Relaxed structures: AgGaSe2

The Ga and Ag atoms of AgGaSe2 were arranged in different patterns on the sites that they share. All patterns used one cell of 16 atoms with 8 of these sites, and the atoms and the lattice relaxed.

AgGaSe2 (Fdd2), relaxed in PBEsol (VASP):
{"group": "Fdd2", "cell": {"a": 8.367, "b": 8.369, "c": 11.102}, "sites": [["Ag", "8a", 0, 0, 0.2499], ["Ga", "8a", 0, 0, 0.7501], ["Se", "16b", 0.0126, 0.2375, 0.875]]}

AgGaSe2 (P-4m2), relaxed in PBEsol (VASP):
{"group": "P-4m2", "cell": {"a": 3.964, "c": 6.189}, "sites": [["Ag", "1d", 0, 0, 0.5], ["Ga", "1b", 0.5, 0.5, 0], ["Se", "2g", 0, 0.5, 0.7692]]}

AgGaSe2 (Pmn21), relaxed in PBEsol (VASP):
{"group": "Pmn2_1", "cell": {"a": 4.093, "b": 8.249, "c": 5.837}, "sites": [["Ag", "2a", 0, 0.3607, 0.985], ["Ga", "2a", 0, 0.8708, 0.0243], ["Se", "2a", 0, 0.115, 0.2692], ["Se", "2a", 0, 0.6265, 0.2215]]}

AgGaSe2 (Cm), relaxed in PBEsol (VASP):
{"group": "Cm", "cell": {"a": 7.196, "b": 4.136, "c": 7.12, "beta": 109.73}, "sites": [["Ag", "2a", 0.0053, 0, 0.0139], ["Ga", "2a", 0.4934, 0, 0.4807], ["Se", "2a", 0.3738, 0.5, 0.6223], ["Se", "2a", 0.3775, 0, 0.1331]]}
